Relaxed structures: GeBiSb3Te7

One point defect at a time was put into GeBiSb3Te7: Sb vacancy (site 2 of 3); Sb vacancy (site 3 of 3). The perfect cell has 36 atoms. Its lattice was held, and the atoms relaxed.

A neutral Sb vacancy (site 2 of 3) in GeBiSb3Te7 (P3m1), 36-atom cell, spin-polarized, relaxed in r2SCAN+rVV10 (VASP):
{"group": "P31m", "cell": {"a": 7.441, "c": 24.187}, "sites": [["Bi", "1a", 0, 0, 0.9159], ["Bi", "2b", "1/3", "2/3", 0.9146], ["Ge", "3c", 0, 0.3446, 0.5049], ["Sb", "2b", "1/3", "2/3", 0.6589], ["Sb", "3c", 0, 0.6669, 0.0846], ["Sb", "3c", 0, 0.6703, 0.3494], ["Te", "1a", 0, 0, 0.1548], ["Te", "1a", 0, 0, 0.4273], ["Te", "2b", "1/3", "2/3", 0.1548], ["Te", "2b", "1/3", "2/3", 0.4279], ["Te", "3c", 0, 0.3317, 0.2778], ["Te", "3c", 0, 0.3345, 0.0027], ["Te", "3c", 0, 0.3378, 0.7188], ["Te", "3c", 0, 0.6699, 0.8416], ["Te", "3c", 0, 0.671, 0.5655]]}

A neutral Sb vacancy (site 2 of 3) in GeBiSb3Te7 (P3m1), 36-atom cell, spin-polarized, relaxed in rev-vdW-DF2 (VASP):
{"group": "P31m", "cell": {"a": 7.492, "c": 23.732}, "sites": [["Bi", "1a", 0, 0, 0.9115], ["Bi", "2b", "1/3", "2/3", 0.9116], ["Ge", "3c", 0, 0.3462, 0.5066], ["Sb", "2b", "1/3", "2/3", 0.6627], ["Sb", "3c", 0, 0.6668, 0.0852], ["Sb", "3c", 0, 0.6713, 0.3472], ["Te", "1a", 0, 0, 0.158], ["Te", "1a", 0, 0, 0.4274], ["Te", "2b", "1/3", "2/3", 0.1578], ["Te", "2b", "1/3", "2/3", 0.4282], ["Te", "3c", 0, 0.3242, 0.7238], ["Te", "3c", 0, 0.3323, 0.2733], ["Te", "3c", 0, 0.3338, 0.0011], ["Te", "3c", 0, 0.6676, 0.8357], ["Te", "3c", 0, 0.6711, 0.5699]]}

A neutral Sb vacancy (site 3 of 3) in GeBiSb3Te7 (P3m1), 36-atom cell, relaxed in r2SCAN+rVV10 (VASP):
{"group": "P31m", "cell": {"a": 7.441, "c": 24.187}, "sites": [["Bi", "3c", 0, 0.3329, 0.9186], ["Ge", "3c", 0, 0.6552, 0.4928], ["Sb", "1a", 0, 0, 0.0883], ["Sb", "2b", "1/3", "2/3", 0.0884], ["Sb", "2b", "1/3", "2/3", 0.3387], ["Sb", "3c", 0, 0.3296, 0.6486], ["Te", "1a", 0, 0, 0.5709], ["Te", "1a", 0, 0, 0.8449], ["Te", "2b", "1/3", "2/3", 0.57], ["Te", "2b", "1/3", "2/3", 0.845], ["Te", "3c", 0, 0.3289, 0.4321], ["Te", "3c", 0, 0.33, 0.1585], ["Te", "3c", 0, 0.664, 0.2788], ["Te", "3c", 0, 0.6652, 0.0059], ["Te", "3c", 0, 0.6685, 0.7204]]}

A neutral Sb vacancy (site 3 of 3) in GeBiSb3Te7 (P3m1), 36-atom cell, relaxed in rev-vdW-DF2 (VASP):
{"group": "P31m", "cell": {"a": 7.492, "c": 23.732}, "sites": [["Bi", "3c", 0, 0.3329, 0.9173], ["Ge", "3c", 0, 0.654, 0.4916], ["Sb", "1a", 0, 0, 0.0932], ["Sb", "2b", "1/3", "2/3", 0.091], ["Sb", "2b", "1/3", "2/3", 0.3357], ["Sb", "3c", 0, 0.3283, 0.6513], ["Te", "1a", 0, 0, 0.5717], ["Te", "1a", 0, 0, 0.8412], ["Te", "2b", "1/3", "2/3", 0.57], ["Te", "2b", "1/3", "2/3", 0.8414], ["Te", "3c", 0, 0.33, 0.4281], ["Te", "3c", 0, 0.3326, 0.1642], ["Te", "3c", 0, 0.6659, 0.0071], ["Te", "3c", 0, 0.6679, 0.7253], ["Te", "3c", 0, 0.6727, 0.2729]]}
